Relaxed structures: Mg2H2GeO5

Shear strain was applied to Mg2H2GeO5 between [010] and [001]. The strain is the decrease of the right angle between them, in hundredths of a radian. Indices refer to the conventional cell of the ordered crystal (Imm2). Only the atoms relaxed in the strained cells.

Mg2H2GeO5 (Imm2), +1.5% shear strain between [010] and [001], relaxed in PBEsol (VASP):
{"group": "Cm", "cell": {"a": 12.035, "b": 8.719, "c": 5.16, "beta": 114.53}, "sites": [["Ge", "2a", 0.1498, 0.5, 0.1445], ["Ge", "2a", 0.3507, 0, 0.8433], ["H", "4b", 0.0014, 0.1204, 0.3334], ["H", "4b", 0.498, 0.4129, 0.8256], ["Mg", "4b", 0.1585, 0.2982, 0.6662], ["Mg", "4b", 0.3413, 0.2022, 0.3453], ["O", "2a", 0.0014, 0.5, 0.8563], ["O", "2a", 0.1568, 0.5, 0.4886], ["O", "2a", 0.3432, 0, 0.1734], ["O", "2a", 0.4976, 0.5, 0.9479], ["O", "4b", 0.0003, 0.1963, 0.4724], ["O", "4b", 0.2135, 0.3326, 0.0767], ["O", "4b", 0.2873, 0.1669, 0.6503]]}

Mg2H2GeO5 (Imm2), +3% shear strain between [010] and [001], relaxed in PBEsol (VASP):
{"group": "Cm", "cell": {"a": 11.965, "b": 8.719, "c": 5.161, "beta": 113.82}, "sites": [["Ge", "2a", 0.1498, 0.5, 0.1457], ["Ge", "2a", 0.3507, 0, 0.8425], ["H", "4b", 0.0027, 0.1205, 0.3346], ["H", "4b", 0.4969, 0.413, 0.8238], ["Mg", "4b", 0.1582, 0.2984, 0.6679], ["Mg", "4b", 0.3409, 0.2024, 0.3435], ["O", "2a", 0.0025, 0.5, 0.8575], ["O", "2a", 0.1566, 0.5, 0.4893], ["O", "2a", 0.343, 0, 0.1726], ["O", "2a", 0.4973, 0.5, 0.9468], ["O", "4b", 0.0003, 0.1965, 0.4724], ["O", "4b", 0.2136, 0.3324, 0.077], ["O", "4b", 0.2874, 0.1666, 0.6506]]}
